Relaxed structures: SiGe

In SiGe at 3 GPa, every Si atom was replaced by V, Zr, Ta or Pb. Each began in the structure of SiGe, and the atoms and the lattice relaxed at 3 GPa within its symmetry.

VGe (Cm), at 3 GPa, relaxed in r2SCAN:
{"group": "Cm", "cell": {"a": 9.101, "b": 3.229, "c": 6.402, "beta": 106.65}, "sites": [["Ge", "2a", 0.077, 0.5, 0.2264], ["Ge", "2a", 0.1667, 0.5, 0.6685], ["Ge", "2a", 0.3978, 0.5, 0.5032], ["V", "2a", 0.1206, 0, 0.9435], ["V", "2a", 0.3422, 0.5, 0.0971], ["V", "2a", 0.3957, 0, 0.8113]]}

VGe (Cm), at 3 GPa, relaxed in PBEsol:
{"group": "Cm", "cell": {"a": 9.115, "b": 3.14, "c": 6.418, "beta": 106.7}, "sites": [["Ge", "2a", 0.0764, 0.5, 0.2304], ["Ge", "2a", 0.1678, 0.5, 0.6667], ["Ge", "2a", 0.3966, 0.5, 0.4984], ["V", "2a", 0.1204, 0, 0.9443], ["V", "2a", 0.3385, 0.5, 0.0957], ["V", "2a", 0.4003, 0, 0.8145]]}

ZrGe (Cm), at 3 GPa, relaxed in r2SCAN:
{"group": "Cm", "cell": {"a": 10.148, "b": 3.043, "c": 7.837, "beta": 103.23}, "sites": [["Ge", "2a", 0.1346, 0.5, 0.7699], ["Ge", "2a", 0.2762, 0.5, 0.4848], ["Ge", "2a", 0.4713, 0.5, 0.1064], ["Zr", "2a", 0.0366, 0, 0.4617], ["Zr", "2a", 0.209, 0.5, 0.1284], ["Zr", "2a", 0.3723, 0, 0.7988]]}

ZrGe (Cm), at 3 GPa, relaxed in PBEsol:
{"group": "Cm", "cell": {"a": 10.081, "b": 2.995, "c": 7.735, "beta": 102.16}, "sites": [["Ge", "2a", 0.1341, 0.5, 0.7705], ["Ge", "2a", 0.2742, 0.5, 0.4858], ["Ge", "2a", 0.4739, 0.5, 0.1043], ["Zr", "2a", 0.0343, 0, 0.4609], ["Zr", "2a", 0.2118, 0.5, 0.13], ["Zr", "2a", 0.3717, 0, 0.7984]]}

PbGe (Cm), at 3 GPa, relaxed in r2SCAN:
{"group": "Cm", "cell": {"a": 14.617, "b": 4.237, "c": 6.379, "beta": 115.41}, "sites": [["Ge", "2a", 0.3463, 0.5, 0.5776], ["Ge", "2a", 0.4874, 0.5, 0.4735], ["Ge", "2a", 0.4965, 0, 0.2769], ["Pb", "2a", 0.156, 0, 0.8799], ["Pb", "2a", 0.1656, 0.5, 0.2047], ["Pb", "2a", 0.3483, 0, 0.8374]]}

PbGe (Cm), at 3 GPa, relaxed in PBEsol:
{"group": "Cm", "cell": {"a": 14.593, "b": 4.193, "c": 6.393, "beta": 115.58}, "sites": [["Ge", "2a", 0.3463, 0.5, 0.5777], ["Ge", "2a", 0.4869, 0.5, 0.4728], ["Ge", "2a", 0.4967, 0, 0.2769], ["Pb", "2a", 0.156, 0, 0.8777], ["Pb", "2a", 0.1656, 0.5, 0.206], ["Pb", "2a", 0.3486, 0, 0.8389]]}
